Relaxed structures: SrCuTeO6

One point defect at a time was put into SrCuTeO6: O interstitial; Sr interstitial; Li interstitial. The perfect cell has 27 atoms. Its lattice was held, and the atoms relaxed.

SrCuTeO6 (P312), spin-polarized, relaxed in r2SCAN+D3(BJ):
{"group": "P312", "cell": {"a": 5.08, "c": 5.389}, "sites": [["Cu", "1d", "1/3", "2/3", 0.5], ["O", "6l", 0.3815, 0.001, 0.702], ["Sr", "1a", 0, 0, 0], ["Te", "1f", "2/3", "1/3", 0.5]]}

A neutral O interstitial in SrCuTeO6 (P312), 27-atom cell, spin-polarized, relaxed in r2SCAN:
28
Lattice="-2.5453 -4.4085 5.428 5.0905 0 5.428 -2.5453 4.4085 5.428" pbc="T T T"
O -0.953 -1.576 3.671
O 1.867 0.07 3.703
O -0.919 1.649 3.729
Sr 0.044 0.014 5.415
Sr -2.445 4.169 5.442
O -1.595 -2.73 6.824
O 3.212 0.102 6.943
O 1.023 1.668 7.006
O -1.545 2.597 6.988
O 1.02 -1.682 7.057
O -1.967 -0.034 7.056
Te -0.124 -2.967 7.939
Cu 2.637 -1.449 8.022
Cu -2.594 -1.458 8.112
Te 2.536 1.479 8.124
Cu 0.012 2.921 8.139
Te -2.52 1.456 8.15
O -0.965 -1.648 9.072
O 1.981 -0.09 9.113
O 1.615 -2.912 9.225
O -3.164 0.067 9.278
O -1.022 1.696 9.286
O 1.565 2.583 9.324
O 1.352 -2.417 10.417
Sr -0.007 -0.015 10.78
O -1.865 0.013 12.433
O 0.967 1.66 12.477
O 0.883 -1.489 12.643

A neutral O interstitial in SrCuTeO6 (P312), 27-atom cell, spin-polarized, relaxed in PBEsol (doubtful):
28
Lattice="-2.5488 -4.4146 5.3906 5.0976 0 5.3906 -2.5488 4.4146 5.3906" pbc="T T T"
O -0.944 -1.567 3.649
O 1.867 -0.007 3.654
O -0.902 1.625 3.705
Sr 0.027 0.007 5.389
Sr -2.493 4.226 5.399
O -1.579 -2.744 6.764
O 3.137 0.175 6.785
O -1.56 2.604 6.886
O 1.025 -1.72 6.96
O -1.953 -0.048 7.017
O 0.961 1.714 6.988
Te -0.111 -2.969 7.89
Cu 2.64 -1.46 7.951
Cu -2.595 -1.46 8.087
Te -2.527 1.466 8.081
Te 2.554 1.48 8.054
Cu 0.02 2.947 8.07
O 1.985 -0.1 9.038
O -0.974 -1.708 9.073
O 1.596 -2.903 9.183
O -0.962 1.722 9.176
O -3.095 0.099 9.292
O 1.576 2.563 9.295
O 1.313 -2.411 10.386
Sr 0.041 -0.03 10.687
O -1.847 -0.045 12.377
O 0.961 1.649 12.373
O 0.869 -1.423 12.6

A neutral O interstitial in SrCuTeO6 (P312), 27-atom cell, spin-polarized, relaxed in r2SCAN+D3(BJ):
28
Lattice="-2.5398 -4.399 5.3888 5.0795 0 5.3888 -2.5398 4.399 5.3888" pbc="T T T"
O -0.952 -1.572 3.648
O 1.866 0.071 3.685
O -0.917 1.644 3.711
Sr 0.041 0.014 5.378
Sr -2.441 4.158 5.399
O -1.596 -2.722 6.767
O 3.206 0.101 6.886
O 1.021 1.665 6.948
O -1.538 2.589 6.928
O 1.019 -1.678 6.995
O -1.963 -0.036 6.997
Te -0.124 -2.961 7.878
Cu 2.63 -1.448 7.961
Cu -2.588 -1.454 8.055
Te -2.513 1.453 8.09
Te 2.53 1.474 8.067
Cu 0.013 2.915 8.082
O -0.96 -1.641 9.01
O 1.974 -0.095 9.053
O 1.616 -2.903 9.157
O -3.151 0.066 9.221
O -1.021 1.697 9.227
O 1.556 2.569 9.27
O 1.35 -2.407 10.347
Sr -0.005 -0.012 10.7
O -1.861 0.01 12.336
O 0.965 1.655 12.379
O 0.877 -1.478 12.557

A neutral Sr interstitial in SrCuTeO6 (P312), 27-atom cell, spin-polarized, relaxed in r2SCAN:
{"group": "R32", "cell": {"a": 8.817, "c": 16.284}, "sites": [["Cu", "3a", 0, 0, 0], ["Cu", "6c", 0, 0, 0.3189], ["O", "18f", 0.0696, 0.1996, 0.9323], ["O", "18f", 0.0753, 0.2194, 0.2575], ["O", "18f", 0.0997, 0.2141, 0.6083], ["Sr", "3b", 0, 0, 0.5], ["Sr", "9e", 0, 0.6241, 0.5], ["Te", "9d", 0, 0.3316, 0]]}

A neutral Sr interstitial in SrCuTeO6 (P312), 27-atom cell, spin-polarized, relaxed in PBEsol:
{"group": "R32", "cell": {"a": 8.829, "c": 16.172}, "sites": [["Cu", "3a", 0, 0, 0], ["Cu", "6c", 0, 0, 0.3186], ["O", "18f", 0.0684, 0.1988, 0.9311], ["O", "18f", 0.0755, 0.219, 0.2565], ["O", "18f", 0.101, 0.214, 0.6078], ["Sr", "3b", 0, 0, 0.5], ["Sr", "9e", 0, 0.6241, 0.5], ["Te", "9d", 0, 0.3318, 0]]}

A neutral Sr interstitial in SrCuTeO6 (P312), 27-atom cell, spin-polarized, relaxed in r2SCAN+D3(BJ):
{"group": "R32", "cell": {"a": 8.798, "c": 16.166}, "sites": [["Cu", "3a", 0, 0, 0], ["Cu", "6c", 0, 0, 0.3181], ["O", "18f", 0.0687, 0.1989, 0.9317], ["O", "18f", 0.0751, 0.2199, 0.2567], ["O", "18f", 0.1011, 0.2143, 0.6086], ["Sr", "3b", 0, 0, 0.5], ["Sr", "9e", 0, 0.625, 0.5], ["Te", "9d", 0, 0.3313, 0]]}

A neutral Li interstitial in SrCuTeO6 (P312), 27-atom cell, spin-polarized, relaxed in r2SCAN:
{"group": "R32", "cell": {"a": 8.817, "c": 16.284}, "sites": [["Cu", "9e", 0, 0.3326, 0.5], ["Li", "3b", 0, 0, 0.5], ["O", "18f", 0.0729, 0.5413, 0.43], ["O", "18f", 0.0872, 0.5409, 0.7712], ["O", "18f", 0.0976, 0.5527, 0.1015], ["Sr", "3a", 0, 0, 0], ["Sr", "6c", 0, 0, 0.3233], ["Te", "9e", 0, 0.6663, 0.5]]}

A neutral Li interstitial in SrCuTeO6 (P312), 27-atom cell, spin-polarized, relaxed in PBEsol:
{"group": "R32", "cell": {"a": 8.829, "c": 16.172}, "sites": [["Cu", "9e", 0, 0.3324, 0.5], ["Li", "3b", 0, 0, 0.5], ["O", "18f", 0.0723, 0.5403, 0.4289], ["O", "18f", 0.0875, 0.5404, 0.7704], ["O", "18f", 0.0982, 0.5525, 0.1005], ["Sr", "3a", 0, 0, 0], ["Sr", "6c", 0, 0, 0.3227], ["Te", "9e", 0, 0.6664, 0.5]]}

A neutral Li interstitial in SrCuTeO6 (P312), 27-atom cell, spin-polarized, relaxed in r2SCAN+D3(BJ):
{"group": "R32", "cell": {"a": 8.798, "c": 16.166}, "sites": [["Cu", "9d", 0, 0.3326, 0], ["Li", "3a", 0, 0, 0], ["O", "18f", 0.0723, 0.5408, 0.9294], ["O", "18f", 0.0875, 0.5409, 0.2709], ["O", "18f", 0.0976, 0.5526, 0.601], ["Sr", "3b", 0, 0, 0.5], ["Sr", "6c", 0, 0, 0.1768], ["Te", "9d", 0, 0.6662, 0]]}
